Relaxed structures: W2MoGeSi5

One point defect at a time was put into W2MoGeSi5: Si vacancy (next to 1 Ge, 1 Mo, 4 Si and 4 W); Ge-on-Si antisite (next to 3 Mo, 5 Si and 2 W); Si-on-W antisite (next to 1 Ge and 9 Si). The perfect cell has 27 atoms. Its lattice was held, and the atoms relaxed.

A neutral Si vacancy (next to 1 Ge, 1 Mo, 4 Si and 4 W) in W2MoGeSi5 (Cm), 27-atom cell, relaxed in PBE (GPAW):
26
Lattice="7.9419 0 0.0023 3.9709 6.8894 0.0012 -3.9689 0 6.889" pbc="T T T"
W 0.118 0 0.011
Si 6.612 2.227 0.003
Si 1.333 2.292 0.039
W 3.952 2.368 0.013
W 7.923 4.522 0.015
Si 5.304 4.598 0.04
Si 10.583 4.662 0.004
Si 6.612 0 2.212
Si 5.269 2.239 2.219
Si 9.24 4.65 2.22
Si 1.336 0 2.273
Mo 0.016 2.311 2.293
Si 2.656 2.298 2.309
Mo 3.987 4.578 2.294
Si 6.627 4.592 2.311
Mo 3.952 0 2.351
W -0.037 0 4.511
Si 5.294 0 4.584
Si 1.296 2.252 4.643
W 3.963 2.302 4.583
Ge 6.599 2.301 4.58
Ge 2.628 4.588 4.579
Si 5.267 4.637 4.644
W 7.934 4.587 4.585
Ge 2.601 0 4.699
Si -1.165 0 6.883

A neutral Ge-on-Si antisite (next to 3 Mo, 5 Si and 2 W) in W2MoGeSi5 (Cm), 27-atom cell, relaxed in PBE (GPAW):
27
Lattice="7.9419 0 0.0023 3.9709 6.8894 0.0012 -3.9689 0 6.889" pbc="T T T"
W 0.026 0 0.006
Si 2.667 0 0.001
Si 5.263 0 0.009
Si 1.309 2.299 0.033
W 3.987 2.298 0.019
Si 5.28 4.59 0.034
W 7.958 4.591 0.02
Ge -1.324 0 2.303
Si 1.322 0 2.264
Mo 3.96 0 2.281
Mo 0.024 2.308 2.282
Si 2.667 2.294 2.303
Si 5.262 2.325 2.269
Mo 3.995 4.581 2.283
Si 6.638 4.596 2.304
Si 9.233 4.564 2.27
W 0.007 0 4.606
Ge 2.646 0 4.585
Si 5.266 0 4.623
Si 1.309 2.299 4.594
W 3.969 2.297 4.591
Ge 6.619 2.294 4.587
Ge 2.648 4.595 4.586
Si 5.28 4.591 4.595
W 7.94 4.592 4.592
Si 2.672 2.294 6.89
Si -1.299 4.595 6.889

A neutral Si-on-W antisite (next to 1 Ge and 9 Si) in W2MoGeSi5 (Cm), 27-atom cell, relaxed in PBE (GPAW):
27
Lattice="7.9419 0 0.0023 3.9709 6.8894 0.0012 -3.9689 0 6.889" pbc="T T T"
Si 5.271 0 0.046
Si -0.013 0 0.456
Si 5.278 2.299 2.226
Mo 7.956 2.291 2.235
Mo 3.985 4.599 2.234
Si 9.249 4.59 2.227
Mo 3.982 0 2.269
Si 2.663 2.296 2.26
Si 6.634 4.593 2.261
Si 1.389 0 2.434
Si -1.387 0 2.461
W 3.972 2.322 4.527
Ge 6.613 2.293 4.549
Ge 2.642 4.596 4.548
W 7.943 4.567 4.528
W 0.011 0 4.593
Si 5.242 0 4.636
Si 1.32 2.289 4.553
Si 5.291 4.6 4.554
Ge 2.707 0 4.682
Si 2.665 2.355 6.829
Si -1.306 4.534 6.828
Si -1.326 0 6.885
W 0.017 2.277 6.868
Si 5.273 2.333 6.857
Si 1.303 4.556 6.856
W 3.988 4.612 6.869
